Relaxed structures: In2GaAlN4

Films of In2GaAlN4 with (11-20) faces were cut to different thicknesses. Each has the bulk's composition, and bare surfaces. Indices refer to the conventional cell of the ordered crystal (R3m). The in-plane lattice was held at the bulk's, and all atoms relaxed.

In2GaAlN4 (R3m), relaxed in PBEsol (Quantum ESPRESSO):
{"group": "R3m", "cell": {"a": 3.323, "c": 32.916}, "sites": [["Al", "3a", 0, 0, 0.2538], ["Ga", "3a", 0, 0, 0.9965], ["In", "3a", 0, 0, 0.5044], ["In", "3a", 0, 0, 0.747], ["N", "3a", 0, 0, 0.0549], ["N", "3a", 0, 0, 0.311], ["N", "3a", 0, 0, 0.5706], ["N", "3a", 0, 0, 0.8118]]}

The (11-20) surface of In2GaAlN4 (R3m), 5.0 Å film, relaxed in PBEsol (Quantum ESPRESSO):
24
Lattice="11.1381 -0.0003 0 -0.991 5.669 0 0 0 16.3261" pbc="T T F"
N 4.545 1.746 6.288
N 1.272 3.164 6.326
In 5.754 0.109 6.536
In 2.499 1.529 6.493
N 7.795 0.232 6.647
N 9.558 4.514 6.592
Ga -0.523 3.002 6.751
Al 7.779 4.383 6.819
N 1.811 0.329 8.163
Al 8.19 1.345 8.163
N 10.066 1.698 8.163
In 5.115 2.747 8.163
N 7.273 3.079 8.163
In 1.914 4.198 8.163
N 4.007 4.538 8.163
Ga 10.057 5.649 8.163
Al 7.779 4.383 9.507
Ga -0.523 3.002 9.576
N 7.795 0.232 9.679
N 9.558 4.514 9.734
In 5.754 0.109 9.79
In 2.499 1.529 9.833
N 4.545 1.746 10.038
N 1.272 3.164 10

The (11-20) surface of In2GaAlN4 (R3m), 6.7 Å film, relaxed in PBEsol (Quantum ESPRESSO):
32
Lattice="11.1381 -0.0003 0 -0.991 5.669 0 0 0 17.9892" pbc="T T F"
N 4.554 1.763 6.231
N 1.246 3.174 6.297
In 5.76 0.131 6.54
In 2.505 1.563 6.484
N 7.791 0.214 6.735
N 9.562 4.516 6.668
Ga -0.522 3 6.842
Al 7.794 4.388 6.947
In 1.929 4.237 8.044
Ga 11.061 0.015 8.113
N 1.82 0.367 8.118
Al 8.197 1.364 8.148
In 5.146 2.758 8.065
N 4.028 4.548 8.103
N 10.069 1.724 8.188
N 7.292 3.084 8.194
N 7.787 0.25 9.795
Al 7.702 4.199 9.841
N 9.574 4.558 9.801
In 2.424 1.403 9.945
N 4.523 1.713 9.886
Ga 10.566 2.85 9.877
N 1.325 3.202 9.872
In 4.65 5.593 9.924
Al 8.289 1.553 11.042
Ga -0.026 0.166 11.148
N 10.057 1.681 11.321
N 7.296 3.048 11.254
In 5.264 2.965 11.449
In 2.01 4.398 11.505
N 1.742 0.339 11.693
N 4.058 4.597 11.758

The (11-20) surface of In2GaAlN4 (R3m), 8.3 Å film, relaxed in PBEsol (Quantum ESPRESSO):
40
Lattice="11.1381 -0.0003 0 -0.991 5.669 0 0 0 19.6523" pbc="T T F"
N 4.558 1.784 6.188
N 1.231 3.164 6.264
In 2.506 1.566 6.432
In 5.777 0.166 6.5
N 9.559 4.514 6.691
N 7.797 0.239 6.782
Ga -0.525 2.999 6.846
Al 7.796 4.407 6.981
In 5.145 2.771 8.041
In 1.926 4.229 8.019
N 4.026 4.559 8.045
N 1.818 0.358 8.063
Al 8.202 1.371 8.23
N 10.075 1.727 8.224
Ga 10.068 5.668 8.173
N 7.293 3.104 8.25
N 7.832 0.307 9.826
In 2.438 1.4 9.826
N 4.554 1.726 9.826
Ga 10.549 2.84 9.826
N 1.317 3.206 9.826
Al 7.707 4.21 9.826
N 9.588 4.596 9.826
In 4.689 5.588 9.826
Al 8.202 1.371 11.422
N 10.075 1.727 11.428
N 7.293 3.104 11.402
Ga 10.068 5.668 11.479
N 1.818 0.358 11.59
In 5.145 2.771 11.612
In 1.926 4.229 11.633
N 4.026 4.559 11.608
Al 7.796 4.407 12.671
Ga -0.525 2.999 12.806
N 7.797 0.239 12.87
N 9.559 4.514 12.961
In 5.777 0.166 13.152
In 2.506 1.566 13.22
N 1.231 3.164 13.388
N 4.558 1.784 13.464
